Relaxed structures: AlPO4

In AlPO4, one Al atom in 4 was replaced by Si, Zn or Pb. All runs used one cell of 24 atoms, in which the atoms and the lattice relaxed.

Si substituting for Al in AlPO4 (C2221), 1 in 4, relaxed in r2SCAN (VASP):
{"group": "C2", "cell": {"a": 15.852, "b": 7.149, "c": 7.15, "beta": 116.54}, "sites": [["Al", "2b", 0, 0.5462, 0.5], ["Al", "4c", 0.25, 0.4554, 0.2509], ["O", "4c", 0.0371, 0.1767, 0.8684], ["O", "4c", 0.0453, 0.692, 0.3702], ["O", "4c", 0.0879, 0.9173, 0.16], ["O", "4c", 0.0891, 0.4057, 0.6821], ["O", "4c", 0.1538, 0.0795, 0.7426], ["O", "4c", 0.1567, 0.6006, 0.2239], ["O", "4c", 0.2036, 0.2997, 0.0415], ["O", "4c", 0.209, 0.8306, 0.5155], ["P", "4c", 0.1236, 0.2432, 0.8335], ["P", "4c", 0.1255, 0.7548, 0.3243], ["Si", "2a", 0, 0.0429, 0]]}

Si substituting for Al in AlPO4 (C2221), 1 in 4, relaxed in PBEsol (VASP):
{"group": "C2", "cell": {"a": 15.851, "b": 7.162, "c": 7.168, "beta": 116.63}, "sites": [["Al", "2b", 0, 0.5492, 0.5], ["Al", "4c", 0.2499, 0.4527, 0.2509], ["O", "4c", 0.0353, 0.1808, 0.8636], ["O", "4c", 0.0433, 0.6961, 0.3658], ["O", "4c", 0.0901, 0.9197, 0.158], ["O", "4c", 0.0912, 0.4091, 0.68], ["O", "4c", 0.1522, 0.0776, 0.7366], ["O", "4c", 0.1549, 0.5967, 0.2196], ["O", "4c", 0.2055, 0.2962, 0.0404], ["O", "4c", 0.2109, 0.8259, 0.5156], ["P", "4c", 0.1237, 0.2435, 0.8304], ["P", "4c", 0.1255, 0.7544, 0.3218], ["Si", "2a", 0, 0.0457, 0]]}

Zn substituting for Al in AlPO4 (C2221), 1 in 4, spin-polarized, relaxed in r2SCAN (VASP):
{"group": "C2", "cell": {"a": 15.707, "b": 7.011, "c": 7.19, "beta": 117.12}, "sites": [["Al", "2b", 0, 0.5639, 0.5], ["Al", "4c", 0.2475, 0.4402, 0.2478], ["O", "4c", 0.0347, 0.2, 0.8229], ["O", "4c", 0.0355, 0.7066, 0.3493], ["O", "4c", 0.0991, 0.4262, 0.6603], ["O", "4c", 0.1105, 0.9106, 0.1766], ["O", "4c", 0.1504, 0.5684, 0.2366], ["O", "4c", 0.1589, 0.0913, 0.7194], ["O", "4c", 0.2074, 0.3095, 0.0192], ["O", "4c", 0.2098, 0.7866, 0.5402], ["P", "4c", 0.1252, 0.2552, 0.8085], ["P", "4c", 0.1261, 0.7462, 0.3261], ["Zn", "2a", 0, 0.0545, 0]]}

Zn substituting for Al in AlPO4 (C2221), 1 in 4, spin-polarized, relaxed in PBEsol (VASP):
{"group": "C2", "cell": {"a": 15.955, "b": 7.178, "c": 7.24, "beta": 116.97}, "sites": [["Al", "2b", 0, 0.9454, 0.5], ["Al", "4c", 0.2488, 0.0515, 0.2493], ["O", "4c", 0.0365, 0.803, 0.7193], ["O", "4c", 0.0388, 0.3013, 0.2392], ["O", "4c", 0.0973, 0.0786, 0.5317], ["O", "4c", 0.1075, 0.5944, 0.0344], ["O", "4c", 0.1543, 0.9297, 0.0601], ["O", "4c", 0.1605, 0.4032, 0.593], ["O", "4c", 0.2069, 0.7058, 0.8709], ["O", "4c", 0.2078, 0.1825, 0.3933], ["P", "4c", 0.1254, 0.7564, 0.9201], ["P", "4c", 0.1256, 0.2433, 0.4351], ["Zn", "2a", 0, 0.4548, 0]]}

Pb substituting for Al in AlPO4 (C2221), 1 in 4, spin-polarized, relaxed in r2SCAN (VASP):
{"group": "C2", "cell": {"a": 16.107, "b": 7.022, "c": 7.373, "beta": 114.28}, "sites": [["Al", "2b", 0, 0.5509, 0.5], ["Al", "4c", 0.2496, 0.4475, 0.2362], ["O", "4c", 0.0422, 0.2135, 0.8572], ["O", "4c", 0.0425, 0.6954, 0.3635], ["O", "4c", 0.0935, 0.4183, 0.6538], ["O", "4c", 0.134, 0.9229, 0.2587], ["O", "4c", 0.1604, 0.0941, 0.7452], ["O", "4c", 0.167, 0.5708, 0.2822], ["O", "4c", 0.2019, 0.3471, 0.0013], ["O", "4c", 0.2061, 0.7662, 0.589], ["P", "4c", 0.1247, 0.2666, 0.8167], ["P", "4c", 0.1381, 0.738, 0.3742], ["Pb", "2a", 0, 0.9884, 0]]}

Pb substituting for Al in AlPO4 (C2221), 1 in 4, spin-polarized, relaxed in PBEsol (VASP):
{"group": "C2", "cell": {"a": 16.222, "b": 7.134, "c": 7.393, "beta": 114.44}, "sites": [["Al", "2b", 0, 0.5491, 0.5], ["Al", "4c", 0.2499, 0.4506, 0.2385], ["O", "4c", 0.0408, 0.6925, 0.3608], ["O", "4c", 0.0413, 0.2137, 0.8532], ["O", "4c", 0.0938, 0.4183, 0.6532], ["O", "4c", 0.1325, 0.915, 0.2527], ["O", "4c", 0.1623, 0.099, 0.7476], ["O", "4c", 0.1677, 0.5666, 0.2899], ["O", "4c", 0.2009, 0.3501, 0.0039], ["O", "4c", 0.2036, 0.7691, 0.5902], ["P", "4c", 0.125, 0.2684, 0.8174], ["P", "4c", 0.1367, 0.7354, 0.3738], ["Pb", "2a", 0, 0.9938, 0]]}
